Crystal record: Ag4CrFe3O8 (C2/m)

The starting structure is that of Li4CrFe3O8 (C2/m), with Li replaced by Ag.

Method
VASP relaxed the atoms and the lattice in PBE+U, with PBE PAW potentials (O, Cr_pv, Fe_pv, Ag), a 520 eV cutoff, Gaussian smearing of 0.05 eV, U = 3.7 eV on Cr d, U = 5.3 eV on Fe d and 4×4×5 k-points along the computed cell's own vectors. r2SCAN was run once at that geometry, with no U, from the same starting spins. Its potential for Cr has the 3p shell in the core. The spins are collinear and spin–orbit coupling is left out, so no moment has an orbital part. An atom's moment is the part within a sphere round it, so the atoms' moments needn't add up to the cell's. In a test, such moments on V to Ni lay typically 0.2 to 0.4 μB from measured ordered moments. In a test, a search of spin orders like the one below ended with antiparallel spins for three in four known antiferromagnets, and with parallel ones for seven in eight ferromagnets.

Computing times, on virtual CPUs of a shared Intel Xeon server
Method | k-points | Work | Runs | Total CPU time
PBE+U (VASP) | 4×4×5 | 1 cell of 16 atoms, relaxed | 14 | 5.8 h
r2SCAN (VASP) | 4×4×5 | 1 cell of 16 atoms, fixed geometry | 1 | 43 min
A total includes any relaxation, mostly from another method's geometry, and further runs for band edges, spin states, other properties or references, whose cells and meshes can differ.

A machine-learned potential finds that the relaxed structure, once disturbed, distorts and gains about 122 meV per atom or more. The atoms moved far, or the cell changed much in shape, as it relaxed. So its bonds may not be those of the starting structure. The PBE+U formation energy is against the pure elements, each relaxed by the same method but with no U on Cr or Fe. It includes the fitted corrections of Wang et al. (2021) that the Materials Project uses: −0.687 eV for each O, −1.999 eV for each Cr and −2.256 eV for each Fe. In a test on known compounds, such values lay typically 0.05 eV per atom from measured enthalpies, and over 0.18 in one case of ten. It doesn't show whether the crystal is stable against other compounds.

Results
Property | Method and value
Net spin moment of the 16-atom cell | PBE+U gives 2.00 μB, r2SCAN gives 2.00 μB
Formation energy | PBE+U gives −1.229 eV/atom
Volume | PBE+U gives 12.03 Å³ per atom

In PBE+U the state given has antiparallel spins that don't cancel, and a gap at the computed k-points. Its spins started with sizes of 4 μB on Cr and 5 μB on Fe. The crystal was first relaxed from a start with parallel spins, and two other patterns of signs were then tried at that geometry. The lower lay 19 meV per atom of Cr or Fe below the first state, so it was relaxed in its turn and is the one given. The first had parallel spins, with a net moment of 18.00 μB for this cell. An order that wasn't tried may lie lower. The relaxation kept the symmetry of the atoms and their starting spins. Any distortions of under 0.02 Å were then averaged out.

Structure
The crystal is monoclinic (C2/m). Its 16-atom cell in POSCAR format:
Ag4CrFe3O8
1.0
6.7246 -3.014 -0.1631
6.7246 3.014 -0.1631
-2.2837 0 4.8022
O Cr Fe Ag
8 1 3 4
Direct
0.8395 0.3361 0.2696
0.3361 0.8395 0.2696
0.0876 0.0876 0.7723
0.4117 0.4117 0.23
0.9124 0.9124 0.2277
0.6639 0.1605 0.7304
0.5883 0.5883 0.77
0.1605 0.6639 0.7304
0 0 0
0.5 0.5 0
0.7506 0.2494 0.5
0.2494 0.7506 0.5
0.5 0 0
0 0.5 0
0.2499 0.2499 0.5005
0.7501 0.7501 0.4995

Spin moments in μB, in the same order of atoms:
PBE+U: 0.03 0.17 0.02 0.08 0.02 0.03 0.08 0.17 −2.94 4.26 −4.26 4.26 0.00 0.00 0.02 0.02
r2SCAN: 0.02 0.20 0.02 0.10 0.02 0.02 0.10 0.20 −2.86 4.08 −4.07 4.08 0.00 0.00 0.01 0.01